Crystal record: PbCdHgZn3Se6 (Cm)

This crystal was modelled from PbCd2Zn3Se6 (Cm; itself made from CdSe by substitution) by replacing 50% of the Cd by Hg in an ordered pattern.

How was it computed?
Structure relaxed by PBE in our DFT code. Also run on that structure: the hybrid PBE0 (our DFT code). Relaxed separately: the machine-learned potential PET-MAD-S 1.6.

Computing times, on virtual CPUs of a shared Intel Xeon (Granite Rapids) server
Method | k-points | One run
PBE (our DFT code) | 6×6×3 | 4.3 min on 2 CPUs
GLLB-SC (GPAW) | 6×6×3 | not given
PBE0 (our DFT code) | 3×3×2 | 9.2 min on 2 CPUs
PET-MAD-S 1.6 | n/a | under 1 s on 1 CPU
One run is the wall time to compute the 12-atom cell from scratch, at fixed geometry with those k-points, plus any analysis of its bands, orbitals and charges, which differs between methods.

The PBE0 k-mesh misses a band edge, which was reached by a step of 0.10 eV along the PBE bands. Spin-orbit coupling is left out of the properties listed below, though the crystal holds Hg and Pb.

What does the calculation predict?
Band gap (eV): PBE gives 1.03, PBE0 gives 2.41
Formation energy (eV/atom): PBE gives −0.519, PET-MAD-S 1.6 gives −0.650
Volume per atom (Å³): PBE gives 27.10, PET-MAD-S 1.6 gives 26.18
Bulk modulus (GPa): PET-MAD-S 1.6 gives 43
Harmonic-mean electron mass (m_e): PBE gives 0.292

In PBE the gap is indirect; the valence edge is mainly Se p.

What is known of its stability?
At 0 K, PET-MAD-S 1.6 finds no imaginary vibration in a supercell of 24 atoms.

Where are the atoms?
data_PbCdHgZn3Se6
_symmetry_space_group_name_H-M 'Cm'
_symmetry_Int_Tables_number 8
_cell_length_a 15.407
_cell_length_b 4.219
_cell_length_c 10.723
_cell_angle_alpha 90
_cell_angle_beta 111.09
_cell_angle_gamma 90
loop_
_atom_site_label
_atom_site_fract_x
_atom_site_fract_y
_atom_site_fract_z
Zn1 0.4489 0 0.8592
Zn2 0.0408 0 0.6187
Zn3 0.7502 0 0.5635
Se1 0.8511 0 0.8023
Se2 0.2561 0 0.1128
Se3 0.5136 0 0.1045
Se4 0.8753 0 0.4624
Se5 0.1543 0 0.4866
Se6 0.5685 0 0.753
Hg1 0.7438 0 0.9518
Cd1 0.1172 0 0.208
Pb1 0.432 0 0.3255